Relaxed structures from a DFT study of Pt on Zr's site in ZrO2 (Pca21)

They can include metastable forms and reference structures, such as a clean host or a free molecule. Learned potentials proposed many of the starting structures, and made any amorphous part.

A periodic cell (O128PtZr63, charge -2), relaxed in r2SCAN:
192
Lattice="0 10.1442 10.1948 0 10.1442 -10.1948 -10.5722 10.1442 0" pbc="T T T"
O -1.226 10.463 -9.021
O -3.878 15.023 -8.928
O -6.512 15.422 -8.928
O -1.949 13.077 -8.285
O -7.243 18.13 -8.349
Zr -0.16 9.051 -7.739
Zr -2.803 11.326 -7.697
Zr -5.458 14.041 -7.666
Zr -8.099 16.418 -7.653
O -9.963 22.301 -7.346
O -1.403 10.342 -6.433
O -4.077 15.032 -6.379
O -6.721 15.393 -6.378
O -9.274 19.971 -6.396
O -0.7 7.965 -5.855
O -3.33 12.321 -5.805
O -5.987 13.029 -5.827
O -8.606 17.354 -5.781
O -3.352 17.399 -5.845
O -5.988 18.098 -5.837
O -0.71 13.172 -5.534
O -8.406 22.326 -5.461
Zr -10.339 21.536 -5.213
Zr -2.449 8.984 -5.145
Zr -5.12 11.328 -5.125
Zr -7.776 14.025 -5.097
Zr -2.522 14.042 -5.07
Zr -10.417 16.417 -5.11
Zr -5.132 16.402 -5.111
Zr -7.766 19.096 -5.119
O -3.865 9.951 -3.853
O -6.511 10.316 -3.85
O -1.221 10.374 -3.888
O -9.174 20.084 -3.852
O -1.208 5.25 -3.826
O -9.144 15.022 -3.816
O -3.889 15.046 -3.812
O -6.51 15.403 -3.825
O -1.238 15.43 -3.816
O -3.861 20.094 -3.842
O -6.508 20.479 -3.841
O -9.143 25.179 -3.802
O -1.929 7.968 -3.31
O -4.595 12.324 -3.28
O -7.223 13.012 -3.273
O -9.874 17.407 -3.274
O -4.588 17.419 -3.291
O -7.236 18.102 -3.267
O -1.924 18.067 -3.341
O -2.01 13.088 -3.172
O -9.906 22.453 -3.21
O -7.22 23.231 -3.17
Zr -2.785 6.258 -2.571
Zr -5.436 8.967 -2.584
Zr -0.164 8.995 -2.611
Zr -8.132 11.268 -2.572
Zr -2.802 11.325 -2.584
Zr -5.476 14.022 -2.553
Zr -0.181 14.03 -2.568
Zr -8.105 16.399 -2.559
Zr -2.807 16.416 -2.563
Zr -5.462 19.115 -2.569
Zr -8.113 21.485 -2.612
Zr -0.156 3.839 -2.547
O -1.577 20.295 -1.438
O -1.428 5.246 -1.283
O -4.037 9.944 -1.301
O -1.412 10.338 -1.315
O -6.632 10.379 -1.3
O -9.361 15.033 -1.267
O -4.085 15.027 -1.272
O -6.73 15.399 -1.276
O -1.434 15.414 -1.271
O -9.355 20.096 -1.306
O -4.141 20.122 -1.287
O -6.742 20.487 -1.297
O -9.361 25.152 -1.275
O -0.711 7.948 -0.753
O -5.989 7.963 -0.756
O -8.657 12.334 -0.78
O -0.716 2.896 -0.724
O -3.347 7.262 -0.744
O -3.355 12.327 -0.72
O -6.013 13.041 -0.693
O -0.705 13.043 -0.702
O -8.644 17.393 -0.719
O -3.365 17.416 -0.748
O -6.003 18.095 -0.735
O -0.688 18.085 -0.721
O -8.622 22.465 -0.715
O -3.348 22.463 -0.717
O -5.973 23.202 -0.7
O -8.58 27.464 -0.658
Zr -7.753 8.988 -0.055
Zr -2.453 3.869 0.001
Zr -5.12 6.254 -0.025
Zr -2.47 8.963 -0.039
Zr -5.118 11.321 -0.031
Zr -7.804 14.022 -0.007
Zr -2.487 14.038 -0.021
Zr -10.437 16.386 -0.01
Zr -5.133 16.395 -0.016
Zr -7.775 19.1 -0.035
Zr -2.485 19.13 -0.045
Zr -10.4 21.478 -0.04
Zr -5.144 21.48 -0.02
Zr -7.771 24.185 -0.025
Zr -10.395 26.55 -0.006
Pt -10.262 11.578 0.205
O -3.859 9.962 1.25
O -9.179 10.088 1.204
O -6.502 10.325 1.247
O -1.219 10.334 1.235
O -9.153 20.093 1.238
O -1.243 5.277 1.265
O -9.192 14.963 1.309
O -3.86 15.041 1.269
O -6.523 15.393 1.269
O -1.221 15.424 1.278
O -3.875 20.098 1.25
O -6.515 20.468 1.255
O -9.148 25.17 1.285
O -4.582 7.264 1.797
O -1.941 7.955 1.797
O -4.608 12.333 1.833
O -1.951 13.038 1.818
O -9.865 17.385 1.813
O -4.576 17.405 1.809
O -7.227 18.084 1.818
O -1.928 18.162 1.82
O -9.874 22.471 1.812
O -4.584 22.476 1.827
O -7.222 23.174 1.807
O -9.861 27.589 1.827
O -7.304 13.033 1.866
Zr -2.805 6.245 2.52
Zr -5.447 8.965 2.518
Zr -0.166 8.953 2.504
Zr -2.809 11.33 2.52
Zr -5.453 14.041 2.543
Zr -0.164 14.037 2.53
Zr -8.103 16.377 2.54
Zr -2.791 16.429 2.529
Zr -5.451 19.106 2.517
Zr -8.095 21.471 2.509
Zr -0.187 3.852 2.646
Zr -8.092 11.315 2.604
O -1.422 5.258 3.814
O -4.058 9.955 3.801
O -6.671 10.333 3.803
O -1.419 10.321 3.773
O -4.061 15.041 3.804
O -6.697 15.417 3.819
O -1.431 15.412 3.817
O -9.348 20.093 3.765
O -4.057 20.105 3.793
O -6.707 20.479 3.797
O -9.373 25.172 3.823
O -9.327 15 3.868
O -0.697 7.945 4.333
O -0.711 13.03 4.346
O -8.629 22.481 4.329
O -3.335 12.325 4.362
O -5.947 13.06 4.382
O -8.636 17.396 4.359
O -3.345 17.417 4.354
O -5.979 18.106 4.353
Zr -10.409 21.458 5.037
Zr -2.468 8.952 5.071
Zr -5.113 11.326 5.075
Zr -7.733 14.039 5.145
Zr -2.473 14.034 5.079
Zr -10.41 16.404 5.114
Zr -5.112 16.407 5.078
Zr -7.763 19.101 5.061
O -1.213 10.343 6.306
O -9.161 20.119 6.276
O -3.845 15.037 6.358
O -6.485 15.405 6.366
O -4.596 12.333 6.908
O -1.939 13.024 6.903
O -9.86 17.407 6.928
O -4.567 17.402 6.911
O -7.207 18.088 6.885
O -9.855 22.472 6.858
Zr -2.804 11.314 7.625
Zr -5.425 14.038 7.645
Zr -0.158 9.003 7.662
Zr -8.093 16.417 7.657
O -9.109 19.83 8.737
O -4.048 15.033 8.914
O -6.69 15.409 8.912

A periodic cell (O64PtZr31, charge -2), relaxed in r2SCAN:
96
Lattice="10.5722 0 0 5.2861 -10.1442 0 5.2861 0 -10.1948" pbc="T T T"
Zr 13.336 -6.257 -10.184
Zr 16.013 -3.898 -10.179
Pt 10.577 -7.838 -9.767
O 19.801 -10.061 -8.881
O 14.635 -9.974 -8.912
O 17.308 -5.318 -8.911
O 12.025 -5.221 -8.867
O 9.328 -4.888 -8.922
O 14.657 -4.93 -8.921
O 11.936 -0.239 -8.927
O 6.774 -0.284 -8.81
O 8.863 -7.428 -8.628
O 16.63 -7.962 -8.38
O 13.929 -7.306 -8.395
O 11.289 -2.896 -8.358
O 13.97 -2.268 -8.398
O 8.672 -2.226 -8.353
O 5.99 -2.919 -8.347
O 11.314 -7.993 -7.909
Zr 18.358 -9.066 -7.713
Zr 15.71 -6.279 -7.662
Zr 7.756 -3.885 -7.659
Zr 10.399 -1.209 -7.661
Zr 5.148 -1.112 -7.712
Zr 13.071 -9.025 -7.631
Zr 10.432 -6.165 -7.568
Zr 13.089 -3.864 -7.626
O 14.469 -9.972 -6.365
O 9.191 -9.922 -6.355
O 6.502 -5.255 -6.37
O 9.136 -4.896 -6.362
O 14.458 -4.878 -6.388
O 11.84 -0.204 -6.399
O 11.795 -5.223 -6.326
O 6.526 -0.221 -6.301
O 7.269 -7.932 -5.927
O 15.176 -7.258 -5.866
O 7.251 -2.875 -5.819
O 12.531 -2.866 -5.79
O 4.586 -2.173 -5.845
O 9.89 -2.184 -5.814
O 12.578 -7.991 -5.727
O 9.88 -7.207 -5.735
Zr 16.058 -8.958 -5.144
Zr 10.784 -8.939 -5.087
Zr 8.08 -6.29 -5.064
Zr 13.379 -6.238 -5.128
Zr 5.472 -3.845 -5.13
Zr 8.106 -1.163 -5.059
Zr 13.424 -1.156 -5.091
Zr 10.741 -3.845 -5.035
O 14.649 -4.834 -3.852
O 12.022 -0.124 -3.864
O 9.386 -9.949 -3.806
O 14.704 -9.924 -3.838
O 6.736 -5.202 -3.829
O 12.017 -5.233 -3.803
O 9.37 -4.893 -3.805
O 6.775 -0.147 -3.764
O 6.053 -7.876 -3.409
O 13.919 -7.225 -3.415
O 6.003 -2.836 -3.291
O 3.357 -2.168 -3.267
O 8.669 -2.23 -3.316
O 11.286 -7.938 -3.244
O 8.615 -7.267 -3.228
O 11.291 -2.857 -3.241
Zr 5.114 -6.225 -2.652
Zr 7.677 -8.981 -2.478
Zr 13.138 -8.876 -2.48
Zr 10.386 -6.276 -2.545
Zr 7.773 -3.865 -2.543
Zr 13.047 -3.846 -2.543
Zr 5.148 -1.14 -2.535
Zr 10.411 -1.118 -2.481
O 1.365 -0.365 -1.364
O 8.995 -0.013 -1.384
O 9.145 -9.905 -1.25
O 6.457 -5.268 -1.271
O 11.774 -5.273 -1.269
O 3.876 -4.885 -1.289
O 9.114 -4.89 -1.261
O 14.851 -7.46 -1.223
O 6.449 -0.153 -1.239
O 7.045 -7.924 -0.668
O 12.413 -7.915 -0.714
O 9.781 -7.273 -0.728
O 1.969 -2.957 -0.657
O 7.195 -2.89 -0.734
O 4.566 -2.182 -0.728
O 9.871 -2.246 -0.724
Zr 13.373 -6.226 -0.076
Zr 10.698 -8.961 -0.006
Zr 5.437 -3.867 -0.002
Zr 8.101 -1.175 0.001
Zr 2.749 -1.149 -0.005

A periodic cell (O64PtZr31, charge -4), relaxed in r2SCAN:
96
Lattice="10.5722 0 0 5.2861 -10.1442 0 5.2861 0 -10.1948" pbc="T T T"
Zr 13.322 -1.247 -10.16
Zr 18.688 -6.298 -10.114
O 10.228 -6.774 -10.024
O 11.919 -0.219 -8.955
O 14.603 -9.977 -8.95
O 19.798 -10.014 -8.9
O 17.242 -5.305 -8.924
O 11.988 -5.244 -8.905
O 14.621 -4.906 -8.936
O 9.246 -4.737 -8.898
O 6.737 -0.266 -8.859
O 13.839 -7.31 -8.452
O 16.526 -7.998 -8.381
O 5.975 -2.906 -8.365
O 11.287 -2.888 -8.393
O 13.925 -2.247 -8.365
O 8.618 -2.181 -8.322
O 8.503 -7.188 -8.174
Zr 18.336 -9.025 -7.681
O 11.219 -8.102 -7.725
Zr 10.383 -6.319 -7.701
Zr 15.668 -6.281 -7.688
Zr 10.367 -1.214 -7.689
Zr 5.139 -1.119 -7.725
Zr 13.003 -9.012 -7.642
Zr 7.737 -3.888 -7.644
Zr 13.049 -3.929 -7.639
O 9.172 -9.969 -6.381
O 14.443 -10 -6.398
O 6.477 -5.293 -6.393
O 11.798 -5.308 -6.375
O 9.149 -4.895 -6.373
O 14.441 -4.936 -6.407
O 11.818 -0.239 -6.435
O 6.526 -0.27 -6.33
O 15.16 -7.298 -5.902
O 7.243 -8.016 -5.843
O 7.25 -2.914 -5.793
O 12.522 -2.925 -5.817
O 4.593 -2.225 -5.838
O 9.897 -2.214 -5.823
O 9.886 -7.191 -5.708
O 12.663 -8.068 -5.578
Zr 16.032 -9.004 -5.177
Zr 10.783 -8.917 -5.173
Zr 8.081 -6.297 -5.111
Zr 5.445 -3.936 -5.074
Zr 10.737 -3.939 -5.114
Zr 8.098 -1.2 -5.083
Zr 13.43 -1.225 -5.123
Zr 13.447 -6.259 -5.041
O 9.387 -9.962 -3.861
O 6.779 -5.213 -3.86
O 14.55 -4.759 -3.885
O 11.997 -0.217 -3.917
O 14.687 -9.956 -3.848
O 11.988 -5.307 -3.816
O 9.38 -4.899 -3.815
O 6.738 -0.204 -3.801
O 6.046 -7.966 -3.462
O 11.279 -7.971 -3.275
O 8.67 -7.295 -3.324
O 5.993 -2.854 -3.285
O 11.298 -2.917 -3.274
O 3.334 -2.159 -3.251
O 8.666 -2.225 -3.309
O 14.019 -7.204 -3.221
Zr 7.728 -9.007 -2.612
Zr 13.061 -8.891 -2.563
Zr 10.396 -6.288 -2.554
Zr 7.76 -3.893 -2.591
Zr 13.082 -3.941 -2.557
Zr 5.131 -1.161 -2.568
Zr 10.458 -1.191 -2.547
Zr 5.289 -6.689 -2.079
O 1.363 -0.341 -1.403
O 8.965 -0.086 -1.407
O 9.139 -9.907 -1.284
O 6.504 -5.153 -1.292
O 11.759 -5.24 -1.292
O 3.858 -5.039 -1.301
O 9.119 -4.885 -1.287
O 6.436 -0.155 -1.264
O 7.103 -7.665 -1.132
O 12.307 -7.838 -0.791
O 9.767 -7.259 -0.732
O 1.981 -2.955 -0.669
O 7.188 -2.877 -0.742
O 4.554 -2.206 -0.738
O 9.885 -2.236 -0.714
Pt 15.014 -8.571 -0.514
Zr 8.034 -6.241 -0.052
Zr 10.677 -8.961 -0.033
Zr 5.382 -3.912 -0.013
Zr 10.741 -3.905 -0.015
Zr 2.726 -1.143 -0.033

A periodic cell (O64PtZr31, charge +2, net moment 2 μB), relaxed in HSE06:
96
Lattice="10.5722 0 0 5.2861 -10.1442 0 5.2861 0 -10.1948" pbc="T T T"
Zr 16.022 -8.934 -10.167
Zr 10.752 -3.927 -10.189
Zr 8.17 -1.266 -10.165
Zr 13.435 -6.176 -10.144
Zr 18.553 -6.237 -10.111
Pt 11.041 -8.914 -9.98
O 20.123 -9.926 -9.077
O 6.819 -0.062 -8.954
O 14.736 -9.977 -8.906
O 12.01 -5.237 -8.88
O 17.285 -5.198 -8.888
O 9.359 -4.864 -8.899
O 14.651 -4.864 -8.903
O 12.102 -0.105 -8.901
O 16.61 -7.867 -8.407
O 8.658 -7.222 -8.374
O 13.955 -7.244 -8.364
O 6.051 -2.794 -8.426
O 11.323 -2.832 -8.444
O 8.677 -2.174 -8.377
O 13.958 -2.147 -8.378
O 11.26 -7.947 -8.274
Zr 5.129 -1.171 -7.655
Zr 13.156 -8.906 -7.56
Zr 18.355 -8.888 -7.622
Zr 10.386 -6.177 -7.581
Zr 15.701 -6.225 -7.6
Zr 7.769 -3.846 -7.613
Zr 13.051 -3.833 -7.616
Zr 10.474 -1.178 -7.623
O 14.46 -9.953 -6.366
O 9.147 -9.947 -6.422
O 9.123 -4.885 -6.351
O 14.406 -4.876 -6.352
O 6.525 -0.155 -6.404
O 6.484 -5.21 -6.35
O 11.766 -5.2 -6.331
O 11.792 -0.14 -6.345
O 7.194 -2.844 -5.85
O 12.476 -2.821 -5.859
O 4.562 -2.17 -5.864
O 9.852 -2.199 -5.868
O 7.204 -7.914 -5.836
O 12.502 -7.915 -5.828
O 9.84 -7.261 -5.823
O 15.133 -7.266 -5.826
Zr 10.736 -8.953 -5.114
Zr 16.021 -8.946 -5.073
Zr 8.094 -6.253 -5.072
Zr 13.37 -6.229 -5.068
Zr 5.437 -3.835 -5.097
Zr 8.096 -1.172 -5.113
Zr 13.374 -1.162 -5.105
Zr 10.728 -3.841 -5.041
O 14.639 -9.963 -3.862
O 9.344 -9.949 -3.841
O 6.702 -5.239 -3.808
O 12.024 -5.237 -3.787
O 9.366 -4.919 -3.81
O 14.652 -4.873 -3.82
O 6.697 -0.191 -3.838
O 12.004 -0.182 -3.781
O 8.664 -2.256 -3.371
O 6.021 -7.925 -3.263
O 11.269 -7.927 -3.318
O 8.617 -7.273 -3.253
O 13.973 -7.275 -3.262
O 6.005 -2.87 -3.289
O 11.297 -2.871 -3.265
O 3.361 -2.218 -3.328
Zr 7.762 -8.975 -2.562
Zr 13.017 -8.966 -2.57
Zr 5.146 -6.215 -2.641
Zr 7.775 -3.874 -2.559
Zr 5.099 -1.188 -2.568
Zr 10.405 -6.264 -2.54
Zr 13.048 -3.88 -2.531
Zr 10.329 -1.169 -2.533
O 8.88 -0.043 -1.442
O 9.034 -10.036 -1.276
O 9.131 -4.882 -1.262
O 6.355 -0.149 -1.253
O 6.488 -5.367 -1.231
O 11.75 -5.227 -1.242
O 3.857 -5.096 -1.247
O 1.002 -0.009 -1.249
O 12.536 -7.915 -0.753
O 7.192 -2.905 -0.772
O 1.918 -2.844 -0.764
O 4.539 -2.293 -0.784
O 9.827 -2.23 -0.763
O 9.829 -7.283 -0.744
O 7.281 -8.021 -0.567
O 4.677 -7.675 -0.601
Zr 10.721 -3.848 -0.005
Zr 8.056 -1.202 -0.024

A periodic cell (O64PtZr31, charge +1, net moment 1 μB), relaxed in HSE06:
96
Lattice="10.5722 0 0 5.2861 -10.1442 0 5.2861 0 -10.1948" pbc="T T T"
Zr 16.013 -8.935 -10.172
Zr 13.411 -6.202 -10.161
Zr 10.748 -3.905 -10.188
Zr 8.137 -1.24 -10.167
Zr 18.594 -6.265 -10.125
Pt 11.02 -8.894 -9.971
O 20.076 -9.929 -9.041
O 14.715 -9.974 -8.912
O 12.012 -5.238 -8.886
O 17.299 -5.214 -8.897
O 9.366 -4.864 -8.896
O 14.658 -4.872 -8.898
O 6.791 -0.084 -8.936
O 12.076 -0.123 -8.907
O 16.606 -7.885 -8.406
O 13.949 -7.253 -8.37
O 8.654 -7.223 -8.364
O 6.044 -2.809 -8.421
O 11.319 -2.838 -8.427
O 8.668 -2.177 -8.383
O 13.955 -2.157 -8.369
O 11.255 -7.931 -8.253
Zr 5.129 -1.165 -7.662
Zr 13.135 -8.916 -7.577
Zr 18.369 -8.909 -7.647
Zr 10.387 -6.181 -7.582
Zr 15.704 -6.235 -7.612
Zr 7.767 -3.858 -7.619
Zr 13.055 -3.846 -7.617
Zr 10.461 -1.175 -7.633
O 9.149 -9.951 -6.411
O 14.453 -9.961 -6.375
O 6.479 -5.216 -6.353
O 6.519 -0.161 -6.393
O 11.797 -0.152 -6.356
O 11.769 -5.205 -6.331
O 9.116 -4.887 -6.346
O 14.408 -4.885 -6.347
O 7.216 -7.921 -5.853
O 4.565 -2.179 -5.854
O 9.856 -2.2 -5.87
O 12.509 -7.925 -5.817
O 9.849 -7.258 -5.807
O 15.135 -7.273 -5.837
O 7.199 -2.85 -5.849
O 12.485 -2.832 -5.849
Zr 10.735 -8.955 -5.106
Zr 16.032 -8.95 -5.091
Zr 8.089 -6.262 -5.069
Zr 13.382 -6.241 -5.061
Zr 5.439 -3.845 -5.088
Zr 8.099 -1.177 -5.109
Zr 13.381 -1.165 -5.1
Zr 10.73 -3.844 -5.042
O 14.649 -9.961 -3.865
O 9.352 -9.956 -3.835
O 6.715 -5.236 -3.806
O 12.03 -5.238 -3.792
O 9.373 -4.918 -3.808
O 14.665 -4.891 -3.806
O 6.705 -0.189 -3.834
O 12.009 -0.182 -3.787
O 8.662 -2.251 -3.369
O 6.024 -7.917 -3.315
O 11.271 -7.929 -3.311
O 8.621 -7.272 -3.25
O 6.004 -2.865 -3.289
O 11.298 -2.872 -3.267
O 3.362 -2.223 -3.322
O 13.968 -7.277 -3.25
Zr 13.022 -8.969 -2.568
Zr 5.161 -6.244 -2.598
Zr 7.773 -3.871 -2.551
Zr 5.098 -1.185 -2.561
Zr 7.736 -8.959 -2.536
Zr 10.407 -6.262 -2.539
Zr 13.054 -3.887 -2.526
Zr 10.344 -1.163 -2.528
O 8.886 -0.043 -1.44
O 9.035 -10.032 -1.277
O 9.128 -4.889 -1.261
O 6.357 -0.141 -1.258
O 0.999 -0.012 -1.256
O 6.487 -5.294 -1.246
O 11.758 -5.232 -1.247
O 3.852 -5.059 -1.243
O 7.194 -2.879 -0.767
O 1.916 -2.842 -0.764
O 4.538 -2.273 -0.773
O 9.835 -2.236 -0.755
O 12.531 -7.927 -0.747
O 4.7 -7.546 -0.662
O 9.844 -7.277 -0.743
O 7.267 -7.962 -0.63
Zr 10.724 -3.863 -0.002
Zr 8.066 -1.192 -0.016

A periodic cell (O64PtZr31, charge -1, net moment 1 μB), relaxed in HSE06:
96
Lattice="10.5722 0 0 5.2861 -10.1442 0 5.2861 0 -10.1948" pbc="T T T"
Zr 18.676 -6.289 -10.17
Zr 13.375 -6.243 -10.189
Pt 10.871 -8.79 -9.945
O 19.947 -9.872 -8.998
O 6.69 -0.089 -8.971
O 14.645 -9.97 -8.94
O 11.99 -5.262 -8.897
O 17.282 -5.247 -8.902
O 14.636 -4.879 -8.907
O 9.346 -4.849 -8.909
O 12.011 -0.165 -8.947
O 16.566 -7.934 -8.381
O 13.914 -7.263 -8.378
O 11.294 -2.867 -8.403
O 6.001 -2.841 -8.388
O 8.618 -2.167 -8.37
O 13.931 -2.15 -8.368
O 8.627 -7.213 -8.319
O 11.276 -7.947 -7.941
Zr 18.343 -8.941 -7.682
Zr 10.408 -1.182 -7.673
Zr 5.12 -1.137 -7.697
Zr 13.081 -8.943 -7.609
Zr 10.372 -6.194 -7.578
Zr 15.696 -6.245 -7.636
Zr 7.753 -3.867 -7.645
Zr 13.05 -3.866 -7.637
O 14.452 -9.971 -6.39
O 9.161 -9.945 -6.412
O 6.476 -5.238 -6.358
O 14.414 -4.886 -6.359
O 6.529 -0.208 -6.39
O 11.798 -0.171 -6.417
O 11.781 -5.224 -6.338
O 9.117 -4.887 -6.348
O 4.585 -2.188 -5.856
O 9.874 -2.205 -5.863
O 7.233 -7.945 -5.842
O 15.158 -7.266 -5.843
O 7.22 -2.884 -5.823
O 12.503 -2.857 -5.842
O 12.584 -7.998 -5.693
O 9.87 -7.219 -5.714
Zr 16.038 -8.97 -5.126
Zr 10.765 -8.944 -5.126
Zr 8.083 -6.271 -5.058
Zr 13.405 -6.253 -5.056
Zr 5.447 -3.873 -5.085
Zr 10.739 -3.864 -5.054
Zr 8.111 -1.197 -5.108
Zr 13.404 -1.174 -5.13
O 9.366 -9.969 -3.852
O 14.665 -9.97 -3.869
O 12.012 -0.159 -3.896
O 6.732 -5.244 -3.801
O 12.03 -5.247 -3.803
O 9.381 -4.914 -3.805
O 14.679 -4.92 -3.801
O 6.722 -0.196 -3.835
O 6.001 -7.958 -3.302
O 11.263 -7.966 -3.263
O 6.006 -2.868 -3.285
O 11.301 -2.882 -3.266
O 8.667 -2.251 -3.348
O 3.364 -2.215 -3.317
O 8.609 -7.269 -3.219
O 13.941 -7.273 -3.241
Zr 13.052 -8.983 -2.562
Zr 7.774 -3.882 -2.55
Zr 5.123 -1.174 -2.574
Zr 7.729 -9.01 -2.545
Zr 5.135 -6.311 -2.499
Zr 10.399 -6.285 -2.541
Zr 13.062 -3.892 -2.527
Zr 10.413 -1.161 -2.524
O 1.382 -0.381 -1.405
O 8.999 0 -1.421
O 9.168 -9.942 -1.287
O 11.774 -5.277 -1.266
O 6.497 -5.249 -1.254
O 3.856 -4.942 -1.26
O 9.131 -4.897 -1.263
O 6.445 -0.177 -1.284
O 4.552 -2.217 -0.766
O 7.169 -7.956 -0.695
O 12.501 -7.963 -0.725
O 4.579 -7.29 -0.661
O 9.836 -7.263 -0.711
O 1.965 -2.946 -0.692
O 7.208 -2.871 -0.75
O 9.87 -2.231 -0.732
Zr 10.73 -8.961 -0.015
Zr 5.442 -3.89 -0.004
Zr 10.749 -3.898 -0.003
Zr 2.804 -1.177 -0.049
Zr 8.092 -1.176 -0.034

A periodic cell (O64PtZr31, charge -3, net moment 1 μB), relaxed in HSE06:
96
Lattice="10.5722 0 0 5.2861 -10.1442 0 5.2861 0 -10.1948" pbc="T T T"
Zr 15.982 -8.973 -10.189
Zr 18.724 -6.294 -10.184
Zr 16.034 -3.923 -10.178
Zr 13.38 -1.183 -10.175
Pt 10.606 -7.864 -9.808
O 14.623 -9.997 -8.92
O 19.781 -10.043 -8.861
O 17.299 -5.298 -8.927
O 12.029 -5.215 -8.895
O 9.339 -4.874 -8.913
O 14.666 -4.941 -8.925
O 11.93 -0.233 -8.926
O 6.772 -0.293 -8.806
O 13.882 -7.313 -8.408
O 5.998 -2.909 -8.364
O 11.298 -2.882 -8.379
O 13.967 -2.274 -8.396
O 8.671 -2.244 -8.361
O 16.54 -7.999 -8.349
O 8.592 -7.26 -8.298
O 11.269 -8.035 -7.899
Zr 18.336 -9.038 -7.677
Zr 15.7 -6.288 -7.666
Zr 7.751 -3.897 -7.655
Zr 10.39 -1.215 -7.659
Zr 5.133 -1.115 -7.704
Zr 13.049 -9.028 -7.625
Zr 10.393 -6.225 -7.586
Zr 13.074 -3.881 -7.635
O 14.441 -10 -6.363
O 6.482 -5.257 -6.382
O 9.125 -4.911 -6.358
O 14.438 -4.9 -6.392
O 11.807 -0.204 -6.395
O 9.171 -9.95 -6.341
O 11.781 -5.237 -6.345
O 6.509 -0.227 -6.292
O 7.25 -7.963 -5.857
O 15.164 -7.28 -5.887
O 4.583 -2.207 -5.857
O 7.245 -2.88 -5.825
O 12.523 -2.874 -5.812
O 9.887 -2.212 -5.825
O 12.572 -7.998 -5.731
O 9.897 -7.227 -5.709
Zr 16.053 -8.968 -5.129
Zr 10.8 -8.948 -5.069
Zr 8.103 -6.307 -5.071
Zr 13.384 -6.256 -5.132
Zr 5.479 -3.859 -5.125
Zr 13.427 -1.186 -5.087
Zr 10.748 -3.87 -5.048
Zr 8.111 -1.182 -5.047
O 12.04 -0.147 -3.876
O 9.423 -9.997 -3.812
O 14.728 -9.962 -3.826
O 6.765 -5.209 -3.84
O 12.04 -5.237 -3.814
O 9.393 -4.911 -3.808
O 14.675 -4.872 -3.847
O 6.807 -0.142 -3.76
O 6.057 -7.892 -3.407
O 13.937 -7.262 -3.446
O 8.665 -7.294 -3.27
O 11.311 -2.876 -3.253
O 6.022 -2.837 -3.312
O 8.684 -2.259 -3.327
O 3.374 -2.207 -3.28
O 11.317 -7.944 -3.215
Zr 5.116 -6.261 -2.63
Zr 7.72 -8.989 -2.511
Zr 10.405 -6.282 -2.536
Zr 7.782 -3.879 -2.546
Zr 13.061 -3.879 -2.524
Zr 5.161 -1.164 -2.521
Zr 10.433 -1.151 -2.467
Zr 13.162 -8.877 -2.449
O 1.38 -0.366 -1.375
O 8.991 -0.057 -1.386
O 9.163 -9.937 -1.261
O 11.795 -5.282 -1.276
O 6.459 -5.249 -1.29
O 3.883 -4.923 -1.269
O 9.117 -4.909 -1.273
O 14.826 -7.485 -1.245
O 6.45 -0.157 -1.241
O 7.222 -7.885 -0.841
O 7.195 -2.882 -0.755
O 9.851 -7.259 -0.714
O 1.967 -2.953 -0.678
O 9.876 -2.266 -0.718
O 4.564 -2.208 -0.741
O 12.454 -7.962 -0.637
Zr 8.052 -6.274 -0.004
Zr 5.444 -3.887 -0.002
Zr 2.751 -1.155 -0.007
